Computed properties of Cs3RbHFBr2 (Pm)

This crystal was built from Rb4HClBr2 (P2/m) by replacing Cl by F, then replacing 75% of the Rb by Cs in an ordered pattern.

Method
Our DFT code relaxed the cell in r2SCAN, with our DFT code's soft PAW datasets, plane waves to 500 eV, Gaussian smearing of 0.02 eV. That geometry also served for the hybrid HSE06 (VASP). A copy was also relaxed with PBEsol (our DFT code).

Computing times, on virtual CPUs of a shared AMD EPYC server
Method | k-points | One run
r2SCAN (our DFT code) | 4×6×4 | 96 s on 1 CPU
PBEsol (our DFT code) | 4×6×4 | 56 s on 1 CPU
r2SCAN+D3(BJ) (our DFT code) | 4×6×4 | 3 min on 2 CPUs
DD-RSH-CAM (our DFT code) | 2×3×2 | 82 s on 1 CPU
HSE06 (VASP) | 2×3×2 | not given
One run is the wall time to compute the 8-atom cell from scratch, at fixed geometry with those k-points, plus any analysis of its bands, orbitals and charges, which differs between methods. One run of DD-RSH-CAM (our DFT code) leaves out the run for its permittivity.

The formation energy's elemental references include the Br2 molecule.

Structure
{"space_group": "Pm (No. 6)", "abc_angstrom": [8.054, 4.682, 8.227], "angles": [90, 108.91, 90], "sites": [["H", "1a", 0.9903, 0, 0.0053], ["F", "1b", 0.5074, 0.5, 0.0051], ["Br", "1b", 0.9932, 0.5, 0.4919], ["Br", "1a", 0.504, 0, 0.4925], ["Cs", "1a", 0.2734, 0, 0.793], ["Rb", "1a", 0.7343, 0, 0.2135], ["Cs", "1b", 0.2437, 0.5, 0.2018], ["Cs", "1b", 0.7537, 0.5, 0.7969]]}

Properties
Property | Method and value
Band gap (eV) | r2SCAN gives 3.77, HSE06 gives 4.43, PBEsol gives 3.27
Formation energy (eV/atom) | r2SCAN gives −1.793, PBEsol gives −1.624
Volume per atom (Å³) | r2SCAN gives 36.68, PBEsol gives 35.23
Mean static permittivity | r2SCAN gives 8.4, PBEsol gives 11.6

In r2SCAN the gap is indirect; the valence edge is mainly H s; the conduction edge is mainly Cs d and Cs s. The hybrid DD-RSH-CAM in our DFT code disagrees on the band gap, giving 6.29 eV.

Stability
At 0 K, r2SCAN finds no imaginary vibration at the zone centre. Its r2SCAN energy of mixing from Rb4HFBr2 and Cs4HFBr2 in the P2/m structure is +6 meV/atom.